Relaxed structures: TiSn3S3Se5

Biaxial strain was applied to TiSn3S3Se5 in the (0001) plane. Positive strain is tensile. The atoms and the rest of the lattice relaxed, so that the only stress is the imposed one.

TiSn3S3Se5 (P3m1), -0.5% biaxial strain in the (0001) plane, relaxed in PBE+D3(BJ) (VASP):
{"group": "P3m1", "cell": {"a": 3.688, "c": 23.679}, "sites": [["S", "1b", "1/3", "2/3", 0.3228], ["S", "1b", "1/3", "2/3", 0.5547], ["S", "1c", "2/3", "1/3", 0.9343], ["Se", "1b", "1/3", "2/3", 0.0661], ["Se", "1b", "1/3", "2/3", 0.8134], ["Se", "1c", "2/3", "1/3", 0.191], ["Se", "1c", "2/3", "1/3", 0.4386], ["Se", "1c", "2/3", "1/3", 0.6748], ["Sn", "1a", 0, 0, 0.2603], ["Sn", "1a", 0, 0, 0.7441], ["Sn", "1a", 0, 0, 0.9969], ["Ti", "1a", 0, 0, 0.503]]}

TiSn3S3Se5 (P3m1), +0.5% biaxial strain in the (0001) plane, relaxed in PBE+D3(BJ) (VASP):
{"group": "P3m1", "cell": {"a": 3.725, "c": 23.481}, "sites": [["S", "1b", "1/3", "2/3", 0.3228], ["S", "1b", "1/3", "2/3", 0.5541], ["S", "1c", "2/3", "1/3", 0.9344], ["Se", "1b", "1/3", "2/3", 0.0662], ["Se", "1b", "1/3", "2/3", 0.8137], ["Se", "1c", "2/3", "1/3", 0.1911], ["Se", "1c", "2/3", "1/3", 0.4385], ["Se", "1c", "2/3", "1/3", 0.6748], ["Sn", "1a", 0, 0, 0.2604], ["Sn", "1a", 0, 0, 0.7443], ["Sn", "1a", 0, 0, 0.9969], ["Ti", "1a", 0, 0, 0.5029]]}

TiSn3S3Se5 (P3m1), +1% biaxial strain in the (0001) plane, relaxed in PBE+D3(BJ) (VASP):
{"group": "P3m1", "cell": {"a": 3.744, "c": 23.373}, "sites": [["S", "1b", "1/3", "2/3", 0.3229], ["S", "1b", "1/3", "2/3", 0.5537], ["S", "1c", "2/3", "1/3", 0.9344], ["Se", "1b", "1/3", "2/3", 0.0662], ["Se", "1b", "1/3", "2/3", 0.8138], ["Se", "1c", "2/3", "1/3", 0.1911], ["Se", "1c", "2/3", "1/3", 0.4384], ["Se", "1c", "2/3", "1/3", 0.6749], ["Sn", "1a", 0, 0, 0.2604], ["Sn", "1a", 0, 0, 0.7444], ["Sn", "1a", 0, 0, 0.997], ["Ti", "1a", 0, 0, 0.5028]]}

TiSn3S3Se5 (P3m1), +1% biaxial strain in the (0001) plane, other dimensions held, relaxed in PBE+D3(BJ) (VASP):
{"group": "P3m1", "cell": {"a": 3.744, "c": 23.595}, "sites": [["S", "1b", "1/3", "2/3", 0.3225], ["S", "1b", "1/3", "2/3", 0.5534], ["S", "1c", "2/3", "1/3", 0.9349], ["Se", "1b", "1/3", "2/3", 0.0657], ["Se", "1b", "1/3", "2/3", 0.8131], ["Se", "1c", "2/3", "1/3", 0.1917], ["Se", "1c", "2/3", "1/3", 0.4389], ["Se", "1c", "2/3", "1/3", 0.6753], ["Sn", "1a", 0, 0, 0.2605], ["Sn", "1a", 0, 0, 0.7442], ["Sn", "1a", 0, 0, 0.997], ["Ti", "1a", 0, 0, 0.5028]]}
